Relaxed structures: SnPtS4

In SnPtS4, every Pt atom was replaced by Ti, Mo or Hf. Each began in the structure of SnPtS4, and the atoms and the lattice relaxed within its symmetry.

SnPtS4 (P2/m), relaxed in r2SCAN+rVV10 (our DFT code):
{"group": "P2/m", "cell": {"a": 5.587, "b": 3.611, "c": 6.223, "beta": 90.84}, "sites": [["Pt", "1a", 0, 0, 0], ["S", "2m", 0.2512, 0, 0.3162], ["S", "2n", 0.2307, 0.5, 0.8553], ["Sn", "1f", 0, 0.5, 0.5]]}

SnPtS4 (P2/m), relaxed in LDA (VASP) (doubtful: it relaxed to a cell whose proportions differ from the given one's by over 8%):
{"group": "P2/m", "cell": {"a": 5.169, "b": 3.61, "c": 6.221, "beta": 90.74}, "sites": [["Pt", "1a", 0, 0, 0], ["S", "2m", 0.2693, 0, 0.3139], ["S", "2n", 0.2443, 0.5, 0.8561], ["Sn", "1f", 0, 0.5, 0.5]]}

SnPtS4 (P2/m), relaxed in optB88-vdW (SIESTA):
{"group": "P2/m", "cell": {"a": 5.379, "b": 3.683, "c": 6.355, "beta": 90.67}, "sites": [["Pt", "1a", 0, 0, 0], ["S", "2m", 0.2667, 0, 0.3128], ["S", "2n", 0.2436, 0.5, 0.8567], ["Sn", "1f", 0, 0.5, 0.5]]}

TiSnS4 (P2/m), relaxed in r2SCAN+rVV10 (our DFT code):
{"group": "P2/m", "cell": {"a": 5.823, "b": 3.536, "c": 6.242, "beta": 91.04}, "sites": [["S", "2m", 0.247, 0, 0.6795], ["S", "2n", 0.2408, 0.5, 0.1544], ["Sn", "1f", 0, 0.5, 0.5], ["Ti", "1a", 0, 0, 0]]}

TiSnS4 (P2/m), relaxed in rVV10 (our DFT code):
{"group": "P2/m", "cell": {"a": 5.695, "b": 3.592, "c": 6.379, "beta": 91.26}, "sites": [["S", "2m", 0.2552, 0, 0.6852], ["S", "2n", 0.2476, 0.5, 0.1528], ["Sn", "1f", 0, 0.5, 0.5], ["Ti", "1a", 0, 0, 0]]}

TiSnS4 (P2/m), relaxed in optB88-vdW (SIESTA):
{"group": "P2/m", "cell": {"a": 5.643, "b": 3.582, "c": 6.365, "beta": 90.86}, "sites": [["S", "2m", 0.2604, 0, 0.6881], ["S", "2n", 0.251, 0.5, 0.15], ["Sn", "1f", 0, 0.5, 0.5], ["Ti", "1a", 0, 0, 0]]}

SnMoS4 (P2/m), unstable to distortion according to a learned potential, relaxed in r2SCAN+rVV10 (our DFT code):
{"group": "P2/m", "cell": {"a": 5.625, "b": 3.457, "c": 6.447, "beta": 91.71}, "sites": [["Mo", "1a", 0, 0, 0], ["S", "2m", 0.2522, 0, 0.3049], ["S", "2n", 0.2484, 0.5, 0.8471], ["Sn", "1f", 0, 0.5, 0.5]]}

SnMoS4 (P2/m), unstable to distortion according to a learned potential, relaxed in rVV10 (our DFT code):
{"group": "P2/m", "cell": {"a": 5.564, "b": 3.517, "c": 6.606, "beta": 92.11}, "sites": [["Mo", "1a", 0, 0, 0], ["S", "2m", 0.26, 0, 0.2995], ["S", "2n", 0.2537, 0.5, 0.8511], ["Sn", "1f", 0, 0.5, 0.5]]}

SnMoS4 (P2/m), unstable to distortion according to a learned potential, relaxed in LDA (VASP):
{"group": "P2/m", "cell": {"a": 5.301, "b": 3.393, "c": 6.457, "beta": 91.93}, "sites": [["Mo", "1a", 0, 0, 0], ["S", "2m", 0.2685, 0, 0.2986], ["S", "2n", 0.2629, 0.5, 0.8487], ["Sn", "1f", 0, 0.5, 0.5]]}

SnMoS4 (P2/m), unstable to distortion according to a learned potential, relaxed in optB88-vdW (SIESTA):
{"group": "P2/m", "cell": {"a": 5.504, "b": 3.491, "c": 6.619, "beta": 92.41}, "sites": [["Mo", "1a", 0, 0, 0], ["S", "2m", 0.2664, 0, 0.2961], ["S", "2n", 0.2568, 0.5, 0.8537], ["Sn", "1f", 0, 0.5, 0.5]]}

HfSnS4 (P2/m), relaxed in r2SCAN+rVV10 (our DFT code):
{"group": "P2/m", "cell": {"a": 5.933, "b": 3.636, "c": 6.377, "beta": 91.25}, "sites": [["Hf", "1a", 0, 0, 0], ["S", "2m", 0.2445, 0, 0.6689], ["S", "2n", 0.2454, 0.5, 0.1646], ["Sn", "1f", 0, 0.5, 0.5]]}

HfSnS4 (P2/m), relaxed in rVV10 (our DFT code):
{"group": "P2/m", "cell": {"a": 5.839, "b": 3.691, "c": 6.503, "beta": 91.71}, "sites": [["Hf", "1a", 0, 0, 0], ["S", "2m", 0.252, 0, 0.6734], ["S", "2n", 0.2521, 0.5, 0.1629], ["Sn", "1f", 0, 0.5, 0.5]]}

HfSnS4 (P2/m), relaxed in optB88-vdW (SIESTA):
{"group": "P2/m", "cell": {"a": 5.781, "b": 3.68, "c": 6.473, "beta": 91.63}, "sites": [["Hf", "1a", 0, 0, 0], ["S", "2m", 0.2569, 0, 0.6772], ["S", "2n", 0.255, 0.5, 0.1595], ["Sn", "1f", 0, 0.5, 0.5]]}

HfSnS4 (P2/m), held on the lattice of SnPtS4, relaxed in r2SCAN+rVV10 (our DFT code):
{"group": "P2/m", "cell": {"a": 5.588, "b": 3.61, "c": 6.222, "beta": 90.85}, "sites": [["Hf", "1a", 0, 0, 0], ["S", "2m", 0.2604, 0, 0.3384], ["S", "2n", 0.2622, 0.5, 0.8431], ["Sn", "1f", 0, 0.5, 0.5]]}

HfSnS4 (P2/m), held on the lattice of SnPtS4, relaxed in rVV10 (our DFT code):
{"group": "P2/m", "cell": {"a": 5.445, "b": 3.692, "c": 6.365, "beta": 90.91}, "sites": [["Hf", "1a", 0, 0, 0], ["S", "2m", 0.2681, 0, 0.3348], ["S", "2n", 0.2682, 0.5, 0.8449], ["Sn", "1f", 0, 0.5, 0.5]]}

HfSnS4 (P2/m), held on the lattice of SnPtS4, relaxed in optB88-vdW (SIESTA):
{"group": "P2/m", "cell": {"a": 5.385, "b": 3.684, "c": 6.352, "beta": 90.67}, "sites": [["Hf", "1a", 0, 0, 0], ["S", "2m", 0.273, 0, 0.3303], ["S", "2n", 0.2706, 0.5, 0.8472], ["Sn", "1f", 0, 0.5, 0.5]]}
